Relaxed structures: Sn2Ge3SiN8

In Sn2Ge3SiN8, one Ge atom in 6 (4-fold site) was replaced by C or Bi. All runs used one cell of 28 atoms, in which the atoms and the lattice relaxed.

Sn2Ge3SiN8 (Imm2), relaxed in BEEF-vdW (VASP):
{"group": "Imm2", "cell": {"a": 6.017, "b": 6.055, "c": 8.513}, "sites": [["Ge", "2b", 0, 0.5, 0.7442], ["Ge", "4c", 0.2485, 0, 0.8758], ["N", "4c", 0.2425, 0, 0.6309], ["N", "4c", 0.2474, 0, 0.1122], ["N", "4d", 0, 0.2311, 0.874], ["N", "4d", 0, 0.2569, 0.3807], ["Si", "2a", 0, 0, 0.5061], ["Sn", "4d", 0, 0.2511, 0.1262]]}

C substituting for Ge (4-fold site) in Sn2Ge3SiN8 (Imm2), 1 in 6, relaxed in r2SCAN (VASP) (doubtful: two programs disagree under PBEsol):
28
Lattice="-5.84 0 0 0 -6.0918 0 0 0 8.5255" pbc="T T T"
Si -2.92 -3.046 0.026
Sn 0 -4.536 1.141
N -4.349 -3.046 1.065
N -1.491 -3.046 1.065
Sn 0 -1.556 1.141
N -4.138 0 1.079
N -1.702 0 1.079
C -2.92 0 1.387
N 0 -4.542 3.227
N 0 -1.55 3.227
N -2.92 -4.371 3.257
Ge -4.288 -3.046 3.25
Ge -1.552 -3.046 3.25
N -2.92 -1.721 3.257
Si 0 0 4.282
Sn -2.92 -4.568 5.291
N -4.405 -3.046 5.349
N -1.435 -3.046 5.349
Sn -2.92 -1.523 5.291
N -4.444 0 5.398
N -1.396 0 5.398
Ge 0 -3.046 6.45
Ge -4.389 0 7.356
Ge -1.451 0 7.356
N -2.92 -4.651 7.479
N -2.92 -1.441 7.479
N 0 -4.765 7.582
N 0 -1.327 7.582

C substituting for Ge (4-fold site) in Sn2Ge3SiN8 (Imm2), 1 in 6, relaxed in PBEsol (VASP) (doubtful: two programs disagree under PBEsol):
28
Lattice="-5.8503 0 0 0 -6.0728 0 0 0 8.4934" pbc="T T T"
Si -2.925 -3.036 0.023
Sn 0 -4.532 1.135
N -4.359 -3.036 1.072
N -1.491 -3.036 1.072
Sn 0 -1.541 1.135
N -4.14 0 1.063
N -1.71 0 1.063
C -2.925 0 1.455
N 0 -4.527 3.22
N -2.925 -4.37 3.218
Ge -4.304 -3.036 3.221
Ge -1.547 -3.036 3.221
N -2.925 -1.703 3.218
N 0 -1.546 3.22
Si 0 0 4.271
Sn -2.925 -4.556 5.267
N -4.413 -3.036 5.311
N -1.437 -3.036 5.311
Sn -2.925 -1.517 5.267
N -4.45 0 5.385
N -1.4 0 5.385
Ge 0 -3.036 6.424
Ge -4.388 0 7.351
Ge -1.462 0 7.351
N 0 -4.745 7.546
N -2.925 -4.627 7.455
N -2.925 -1.446 7.455
N 0 -1.327 7.546

C substituting for Ge (4-fold site) in Sn2Ge3SiN8 (Imm2), 1 in 6, relaxed in BEEF-vdW (VASP):
28
Lattice="-5.9106 0 0 0 -6.1882 0 0 0 8.6407" pbc="T T T"
Si -2.955 -3.094 0.026
N -4.398 -3.094 1.065
N -1.512 -3.094 1.065
N -4.18 0 1.106
N -1.731 0 1.106
Sn 0 -4.599 1.157
Sn 0 -1.589 1.157
C -2.955 0 1.357
N 0 -4.622 3.271
N -2.955 -4.434 3.318
Ge -4.333 -3.094 3.314
Ge -1.577 -3.094 3.314
N -2.955 -1.755 3.318
N 0 -1.566 3.271
Si 0 0 4.338
Sn -2.955 -4.639 5.369
N -4.458 -3.094 5.429
N -1.453 -3.094 5.429
Sn -2.955 -1.549 5.369
N -4.502 0 5.461
N -1.409 0 5.461
Ge 0 -3.094 6.536
Ge -4.448 0 7.442
Ge -1.462 0 7.442
N -2.955 -4.727 7.573
N -2.955 -1.461 7.573
N 0 -4.852 7.691
N 0 -1.336 7.691

Bi substituting for Ge (4-fold site) in Sn2Ge3SiN8 (Imm2), 1 in 6, spin-polarized, relaxed in r2SCAN (VASP):
28
Lattice="-6.0158 0 0 0 -6.1254 0 0 0 8.5773" pbc="T T T"
Si -3.008 -3.063 0.04
N -4.655 0 0.8
N -1.361 0 0.8
Sn 0 -4.553 1.021
Sn 0 -1.573 1.021
N -4.461 -3.063 1.123
N -1.555 -3.063 1.123
Bi -3.008 0 2.15
N 0 -4.56 3.241
N 0 -1.565 3.241
N -3.008 -4.286 3.35
Ge -4.528 -3.063 3.31
Ge -1.488 -3.063 3.31
N -3.008 -1.839 3.35
Si 0 0 4.348
N -4.524 -3.063 5.299
N -1.492 -3.063 5.299
Sn -3.008 -4.569 5.435
Sn -3.008 -1.557 5.435
N -4.535 0 5.39
N -1.481 0 5.39
Ge 0 -3.063 6.4
N 0 -4.69 7.444
N 0 -1.435 7.444
Ge -4.563 0 7.456
Ge -1.452 0 7.456
N -3.008 -4.645 7.557
N -3.008 -1.481 7.557

Bi substituting for Ge (4-fold site) in Sn2Ge3SiN8 (Imm2), 1 in 6, spin-polarized, relaxed in PBEsol (VASP):
28
Lattice="-6.0182 0 0 0 -6.1247 0 0 0 8.576" pbc="T T T"
Si -3.009 -3.062 0.038
N -4.653 0 0.8
N -1.365 0 0.8
Sn 0 -4.552 1.021
Sn 0 -1.572 1.021
N -4.461 -3.062 1.131
N -1.557 -3.062 1.131
Bi -3.009 0 2.155
N 0 -4.562 3.241
N 0 -1.563 3.241
N -3.009 -4.286 3.346
Ge -4.532 -3.062 3.305
Ge -1.486 -3.062 3.305
N -3.009 -1.839 3.346
Si 0 0 4.34
N -4.528 -3.062 5.295
N -1.49 -3.062 5.295
Sn -3.009 -4.567 5.433
Sn -3.009 -1.557 5.433
N -4.537 0 5.391
N -1.482 0 5.391
Ge 0 -3.062 6.402
N 0 -4.689 7.444
N 0 -1.435 7.444
Ge -4.563 0 7.452
Ge -1.455 0 7.452
N -3.009 -4.644 7.56
N -3.009 -1.481 7.56

Bi substituting for Ge (4-fold site) in Sn2Ge3SiN8 (Imm2), 1 in 6, spin-polarized, relaxed in BEEF-vdW (VASP):
28
Lattice="-6.0833 0 0 0 -6.195 0 0 0 8.6865" pbc="T T T"
Si -3.042 -3.098 0.04
N -4.71 0 0.81
N -1.373 0 0.81
Sn 0 -4.602 1.032
Sn 0 -1.593 1.032
N -4.505 -3.098 1.124
N -1.579 -3.098 1.124
Bi -3.042 0 2.176
N 0 -4.615 3.282
N 0 -1.58 3.282
N -3.042 -4.335 3.398
Ge -4.58 -3.098 3.365
Ge -1.503 -3.098 3.365
N -3.042 -1.86 3.398
Si 0 0 4.405
N -4.574 -3.098 5.37
N -1.51 -3.098 5.37
N -4.59 0 5.449
N -1.493 0 5.449
Sn -3.042 -4.622 5.507
Sn -3.042 -1.573 5.507
Ge 0 -3.098 6.483
N 0 -4.747 7.543
N 0 -1.448 7.543
Ge -4.615 0 7.551
Ge -1.468 0 7.551
N -3.042 -4.695 7.652
N -3.042 -1.5 7.652
